Crystal record: Te3MoO12 (P4/mmm)

Te3MoO12 was built from W3MoO12 (P4mm; itself made from WO3 by substitution) by replacing W by Te.

How was it computed?
PBEsol: plane-wave DFT (VASP), gave the structure
PET-MAD-S 1.6: machine-learned potential, relaxed for itself

Computing times, on virtual CPUs of a shared server
Method | k-points | One run
PBEsol (VASP) | 6×6×4 | 3.2 min on 2 CPUs
PET-MAD-S 1.6 | n/a | under 1 s on 1 CPU
One run is the wall time to compute the 16-atom cell from scratch, at fixed geometry with those k-points, plus any analysis of its bands, orbitals and charges, which differs between methods.

A machine-learned potential finds that this structure, once disturbed, distorts and gains at least 101 meV per atom. The density of states is a broadened average over interpolated bands, and can be 20% or more from the value at the Fermi level itself. The orbitals' densities at the program's own Fermi level add up to more than the PBEsol density of states. Two such values in three are over 10% too low, and some by half.

What does the calculation predict?
Property | PBEsol | PET-MAD-S 1.6
Formation energy (eV/atom) | −1.079 | n/a
Volume per atom (Å³) | 13.53 | 13.60
Density of states within 0.4 eV of E_F (states/eV per atom) | 0.06 | n/a

It has no band gap in PBEsol, and the states at the Fermi level are mainly O p and Te s. Local-orbital PBE in the program CP2K disagrees on the density of states within 0.4 eV of E_F, giving 0.41 states/eV per atom.

What is known of its stability?
At 0 K, PET-MAD-S 1.6 finds it unstable, with imaginary vibration at the zone centre (down to 204i cm⁻¹).

Where are the atoms?
data_Te3MoO12
_symmetry_space_group_name_H-M 'P4/mmm'
_symmetry_Int_Tables_number 123
_cell_length_a 5.349
_cell_length_b 5.349
_cell_length_c 7.564
_cell_angle_alpha 90
_cell_angle_beta 90
_cell_angle_gamma 90
loop_
_atom_site_label
_atom_site_fract_x
_atom_site_fract_y
_atom_site_fract_z
O1 0.5 0.5 0.2509
O2 0 0 0.2498
O3 0.2499 0.2499 0
O4 0.2511 0.2511 0.5
Mo1 0.5 0.5 0.5
Te1 0 0 0
Te2 0.5 0.5 0
Te3 0 0 0.5